Relaxed structures: Nb3WO8

In Nb3WO8, a fraction x of the Nb atoms was replaced by Ta. Every composition used one cell of 12 atoms with 3 of these sites, and the atoms and the lattice relaxed.

TaNb2WO8 (P-1), unstable to distortion according to a learned potential, relaxed in r2SCAN:
{"group": "P-1", "cell": {"a": 4.952, "b": 5.655, "c": 5.703, "alpha": 119.62, "beta": 90.14, "gamma": 90.0}, "sites": [["Nb", "1e", 0.5, 0.5, 0], ["Nb", "1g", 0, 0.5, 0.5], ["O", "2i", 0.2134, 0.3531, 0.7155], ["O", "2i", 0.2219, 0.8628, 0.7173], ["O", "2i", 0.2834, 0.8618, 0.2125], ["O", "2i", 0.2873, 0.3501, 0.2136], ["Ta", "1b", 0, 0, 0.5], ["W", "1d", 0.5, 0, 0]]}

Ta2NbWO8 (P-1), relaxed in r2SCAN:
{"group": "P-1", "cell": {"a": 4.955, "b": 5.644, "c": 5.705, "alpha": 119.57, "beta": 90.2, "gamma": 90.01}, "sites": [["Nb", "1g", 0, 0.5, 0.5], ["O", "2i", 0.2167, 0.3531, 0.7154], ["O", "2i", 0.2215, 0.8639, 0.7192], ["O", "2i", 0.2835, 0.8566, 0.2119], ["O", "2i", 0.2879, 0.3547, 0.213], ["Ta", "1b", 0, 0, 0.5], ["Ta", "1e", 0.5, 0.5, 0], ["W", "1d", 0.5, 0, 0]]}

Ta3WO8 (C2/m), unstable to distortion according to a learned potential, relaxed in r2SCAN:
{"group": "C2/m", "cell": {"a": 9.937, "b": 5.621, "c": 4.961, "beta": 90.14}, "sites": [["O", "4i", 0.141, 0, 0.7797], ["O", "4i", 0.1425, 0.5, 0.7837], ["O", "8j", 0.1071, 0.2491, 0.2837], ["Ta", "2d", 0, 0.5, 0.5], ["Ta", "4e", 0.25, 0.25, 0], ["W", "2c", 0, 0, 0.5]]}
